HfZrW3Ti3Si8 (Pmm2)

This crystal was derived from Zr2W3Ti3Si8 (Pmm2; itself made from TiSi by substitution) by replacing 50% of the Zr by Hf in an ordered pattern.

We optimised the atoms and lattice with plane-wave PBE in VASP, keeping the symmetry. We then ran r2SCAN (Quantum ESPRESSO) on the result. For comparison we relaxed it with the machine-learned potential PET-MAD-S 1.6.

Computing times, on virtual CPUs of a shared server
Method | k-points | One run
PBE (VASP) | 10×4×3 | not given
r2SCAN (Quantum ESPRESSO) | 10×4×3 | 11 min on 16 CPUs
PET-MAD-S 1.6 | n/a | under 1 s on 1 CPU
One run is the wall time to compute the 16-atom cell from scratch, at fixed geometry with those k-points, plus any analysis of its bands, orbitals and charges, which differs between methods.

A machine-learned potential finds that this structure, once disturbed, distorts and gains at least 9 meV per atom. The density of states is a broadened average over interpolated bands, and can be 20% or more from the value at the Fermi level itself. The k-mesh alone can make changes of about 3% in the density of states, so its trend here is hardly resolved.

Property | Method and value
Formation energy (eV/atom) | PBE gives −0.312, PET-MAD-S 1.6 gives −0.290
Volume per atom (Å³) | PBE gives 15.72, PET-MAD-S 1.6 gives 15.57
Density of states within 0.4 eV of E_F (states/eV per atom) | PBE gives 0.55, r2SCAN gives 0.48

It has no band gap in PBE.

At 0 K, PET-MAD-S 1.6 finds it unstable, with imaginary vibration at the zone centre (down to 41i cm⁻¹).

The crystal is orthorhombic (Pmm2). Its primitive cell in fractional coordinates:
a, b, c = 3.136, 8.075, 9.934 Å; α, β, γ = 90°, 90°, 90°
Si 0 0.7427 0.2958
Si 0 0.2573 0.2958
Si 0.5 0.2449 0.0561
Si 0.5 0.7551 0.0561
Si 0 0.7457 0.8139
Si 0 0.2543 0.8139
Si 0.5 0.2508 0.5857
Si 0.5 0.7492 0.5857
Ti 0 0.5 0.9883
Ti 0.5 0 0.2256
Ti 0.5 0 0.7555
Hf 0 0.5 0.486
Zr 0 0 0.487
W 0.5 0.5 0.2239
W 0 0 0.9851
W 0.5 0.5 0.7513